Relaxed structures: K3Ta2PbO9

One point defect at a time was put into K3Ta2PbO9: O vacancy (next to 2 Ta); O vacancy (next to 1 Pb and 1 Ta); K vacancy (site 1 of 2). The perfect cell has 30 atoms. Its lattice was held, and the atoms relaxed.

A neutral O vacancy (next to 2 Ta) in K3Ta2PbO9 (P-3m1), 30-atom cell, relaxed in r2SCAN:
{"group": "C2/m", "cell": {"a": 9.987, "b": 5.766, "c": 14.164, "beta": 90.0}, "sites": [["K", "2a", 0, 0, 0], ["K", "2c", 0, 0, 0.5], ["K", "4i", 0.1601, 0.5, 0.8237], ["K", "4i", 0.1717, 0.5, 0.34], ["O", "2d", 0, 0.5, 0.5], ["O", "4e", 0.25, 0.25, 0], ["O", "4f", 0.25, 0.25, 0.5], ["O", "4i", 0.1701, 0, 0.8306], ["O", "4i", 0.1847, 0, 0.3325], ["O", "8j", 0.0774, 0.265, 0.1489], ["O", "8j", 0.0801, 0.2604, 0.6606], ["Pb", "4i", 0.0104, 0, 0.2551], ["Ta", "4i", 0.1623, 0.5, 0.5802], ["Ta", "4i", 0.1877, 0.5, 0.092]]}

A neutral O vacancy (next to 2 Ta) in K3Ta2PbO9 (P-3m1), 30-atom cell, relaxed in PBEsol:
{"group": "C2/m", "cell": {"a": 9.979, "b": 5.761, "c": 14.162, "beta": 90.0}, "sites": [["K", "2a", 0, 0, 0], ["K", "2c", 0, 0, 0.5], ["K", "4i", 0.1593, 0.5, 0.823], ["K", "4i", 0.1721, 0.5, 0.3409], ["O", "2d", 0, 0.5, 0.5], ["O", "4e", 0.25, 0.25, 0], ["O", "4f", 0.25, 0.25, 0.5], ["O", "4i", 0.1719, 0, 0.8299], ["O", "4i", 0.1856, 0, 0.332], ["O", "8j", 0.0756, 0.2649, 0.1478], ["O", "8j", 0.0797, 0.2603, 0.6603], ["Pb", "4i", 0.0105, 0, 0.2546], ["Ta", "4i", 0.1622, 0.5, 0.5802], ["Ta", "4i", 0.1869, 0.5, 0.0914]]}

A neutral O vacancy (next to 1 Pb and 1 Ta) in K3Ta2PbO9 (P-3m1), 30-atom cell, relaxed in r2SCAN:
29
Lattice="5.766 0 0 -2.883 4.9935 0 0 0 14.1636" pbc="T T T"
O 1.355 2.547 0.081
Ta 2.836 1.692 1.099
O 4.22 0.893 2.187
K -0.031 3.347 2.29
O 1.524 0.84 2.398
O 2.917 3.254 2.398
Pb 5.618 0.085 3.411
K 2.888 1.661 4.659
O -0.049 1.781 4.776
O 1.316 4.145 4.776
Ta 0.181 3.225 6.1
O -1.456 2.559 6.957
O -0.061 4.975 6.957
O 1.481 2.474 7.126
K -2.819 4.956 7.143
Ta 2.973 1.612 8.331
O 4.398 0.79 9.241
O 1.585 0.821 9.351
O 2.965 3.21 9.351
K 0.043 3.304 9.562
Pb -2.855 4.977 10.673
K 2.876 1.669 11.837
O -0.008 1.74 11.895
O -1.378 4.125 11.863
O 1.372 4.13 11.895
Ta -0.025 3.344 13.003
K 5.731 0.02 14.14
O 2.8 0.057 14.15
O 4.233 2.54 14.15

A neutral O vacancy (next to 1 Pb and 1 Ta) in K3Ta2PbO9 (P-3m1), 30-atom cell, relaxed in PBEsol:
29
Lattice="5.7614 0 0 -2.8807 4.9895 0 0 0 14.1623" pbc="T T T"
O 1.35 2.547 0.092
Ta 2.83 1.692 1.103
O 4.234 0.882 2.16
K -0.033 3.345 2.282
O 1.544 0.833 2.409
O 2.931 3.236 2.409
Pb 5.616 0.084 3.412
K 2.888 1.659 4.659
O -0.051 1.783 4.778
O 1.311 4.142 4.778
Ta 0.175 3.225 6.098
O -1.465 2.56 6.952
O -0.069 4.978 6.952
O 1.474 2.475 7.131
K -2.812 4.95 7.15
Ta 2.97 1.612 8.321
O 4.4 0.786 9.222
O 1.586 0.818 9.348
O 2.965 3.207 9.348
K 0.041 3.303 9.571
Pb -2.855 4.975 10.669
K 2.869 1.67 11.843
O -0.008 1.739 11.901
O -1.376 4.121 11.861
O 1.371 4.127 11.901
Ta -0.031 3.344 13.008
K 5.724 0.022 14.132
O 2.79 0.059 14.146
O 4.225 2.544 14.146

A neutral K vacancy (site 1 of 2) in K3Ta2PbO9 (P-3m1), 30-atom cell, relaxed in r2SCAN:
{"group": "P-3m1", "cell": {"a": 5.766, "c": 14.164}, "sites": [["K", "1b", 0, 0, 0.5], ["K", "2d", "1/3", "2/3", 0.1656], ["K", "2d", "1/3", "2/3", 0.6679], ["O", "3e", 0, 0.5, 0], ["O", "3f", 0, 0.5, 0.5], ["O", "6i", 0.1729, 0.3458, 0.3391], ["O", "6i", 0.1767, 0.3534, 0.8379], ["Pb", "2c", 0, 0, 0.2463], ["Ta", "2d", "1/3", "2/3", 0.4172], ["Ta", "2d", "1/3", "2/3", 0.9214]]}

A neutral K vacancy (site 1 of 2) in K3Ta2PbO9 (P-3m1), 30-atom cell, relaxed in PBEsol:
{"group": "P-3m1", "cell": {"a": 5.761, "c": 14.162}, "sites": [["K", "1b", 0, 0, 0.5], ["K", "2d", "1/3", "2/3", 0.1654], ["K", "2d", "1/3", "2/3", 0.668], ["O", "3e", 0, 0.5, 0], ["O", "3f", 0, 0.5, 0.5], ["O", "6i", 0.1729, 0.3458, 0.3395], ["O", "6i", 0.1769, 0.3538, 0.838], ["Pb", "2c", 0, 0, 0.2464], ["Ta", "2d", "1/3", "2/3", 0.4176], ["Ta", "2d", "1/3", "2/3", 0.9217]]}
